Relaxed structures: Ga2AlN3

Biaxial strain was applied to Ga2AlN3 in the (001) plane. Positive strain is tensile. Indices refer to the conventional cell of the ordered crystal (Cm). On the hexagonal axes of the simpler crystal in which Al and Ga aren't told apart, (001) is of the type {10-11}. The atoms and the rest of the lattice relaxed, so that the only stress is the imposed one.

Ga2AlN3 (Cm), -1.5% biaxial strain in the (001) plane, relaxed in PBEsol (VASP):
{"group": "Cm", "cell": {"a": 11.446, "b": 3.111, "c": 7.57, "beta": 104.85}, "sites": [["Al", "2a", 0.2217, 0.5, 0.9467], ["Al", "2a", 0.3875, 0, 0.2777], ["Ga", "2a", 0.0552, 0, 0.6117], ["Ga", "2a", 0.1115, 0, 0.2223], ["Ga", "2a", 0.2792, 0.5, 0.557], ["Ga", "2a", 0.4435, 0, 0.8917], ["N", "2a", 0.0112, 0.5, 0.1536], ["N", "2a", 0.0726, 0.5, 0.7684], ["N", "2a", 0.1808, 0, 0.4831], ["N", "2a", 0.2395, 0, 0.0943], ["N", "2a", 0.3437, 0.5, 0.8194], ["N", "2a", 0.4035, 0.5, 0.424]]}

Ga2AlN3 (Cm), -0.75% biaxial strain in the (001) plane, relaxed in PBEsol (VASP):
{"group": "Cm", "cell": {"a": 11.533, "b": 3.134, "c": 7.532, "beta": 104.96}, "sites": [["Al", "2a", 0.2218, 0.5, 0.9467], ["Al", "2a", 0.3875, 0, 0.2777], ["Ga", "2a", 0.0553, 0, 0.6117], ["Ga", "2a", 0.1112, 0, 0.2216], ["Ga", "2a", 0.2789, 0.5, 0.5563], ["Ga", "2a", 0.4433, 0, 0.891], ["N", "2a", 0.0116, 0.5, 0.1546], ["N", "2a", 0.0724, 0.5, 0.7683], ["N", "2a", 0.1812, 0, 0.484], ["N", "2a", 0.2393, 0, 0.0941], ["N", "2a", 0.3442, 0.5, 0.8203], ["N", "2a", 0.4033, 0.5, 0.4238]]}

Ga2AlN3 (Cm), +0.75% biaxial strain in the (001) plane, relaxed in PBEsol (VASP):
{"group": "Cm", "cell": {"a": 11.707, "b": 3.182, "c": 7.455, "beta": 105.21}, "sites": [["Al", "2a", 0.2219, 0.5, 0.9466], ["Al", "2a", 0.3876, 0, 0.2775], ["Ga", "2a", 0.0553, 0, 0.6115], ["Ga", "2a", 0.1107, 0, 0.2203], ["Ga", "2a", 0.2782, 0.5, 0.555], ["Ga", "2a", 0.4429, 0, 0.8898], ["N", "2a", 0.0124, 0.5, 0.1566], ["N", "2a", 0.0721, 0.5, 0.768], ["N", "2a", 0.182, 0, 0.4857], ["N", "2a", 0.2389, 0, 0.0935], ["N", "2a", 0.3451, 0.5, 0.8222], ["N", "2a", 0.4028, 0.5, 0.4232]]}

Ga2AlN3 (Cm), +1.5% biaxial strain in the (001) plane, relaxed in PBEsol (VASP):
{"group": "Cm", "cell": {"a": 11.794, "b": 3.205, "c": 7.417, "beta": 105.34}, "sites": [["Al", "2a", 0.222, 0.5, 0.9465], ["Al", "2a", 0.3876, 0, 0.2775], ["Ga", "2a", 0.0553, 0, 0.6113], ["Ga", "2a", 0.1104, 0, 0.2197], ["Ga", "2a", 0.2779, 0.5, 0.5545], ["Ga", "2a", 0.4427, 0, 0.8893], ["N", "2a", 0.0128, 0.5, 0.1576], ["N", "2a", 0.072, 0.5, 0.7677], ["N", "2a", 0.1824, 0, 0.4867], ["N", "2a", 0.2387, 0, 0.0932], ["N", "2a", 0.3456, 0.5, 0.8232], ["N", "2a", 0.4026, 0.5, 0.4228]]}

Ga2AlN3 (Cm), +1.5% biaxial strain in the (001) plane, other dimensions held, relaxed in PBEsol (VASP):
{"group": "Cm", "cell": {"a": 11.794, "b": 3.205, "c": 7.501, "beta": 105.3}, "sites": [["Al", "2a", 0.222, 0.5, 0.9465], ["Al", "2a", 0.3877, 0, 0.2775], ["Ga", "2a", 0.0553, 0, 0.6115], ["Ga", "2a", 0.1107, 0, 0.2204], ["Ga", "2a", 0.2782, 0.5, 0.555], ["Ga", "2a", 0.4429, 0, 0.8898], ["N", "2a", 0.0124, 0.5, 0.1566], ["N", "2a", 0.0721, 0.5, 0.7679], ["N", "2a", 0.182, 0, 0.4859], ["N", "2a", 0.2389, 0, 0.0935], ["N", "2a", 0.3452, 0.5, 0.8223], ["N", "2a", 0.4027, 0.5, 0.4232]]}
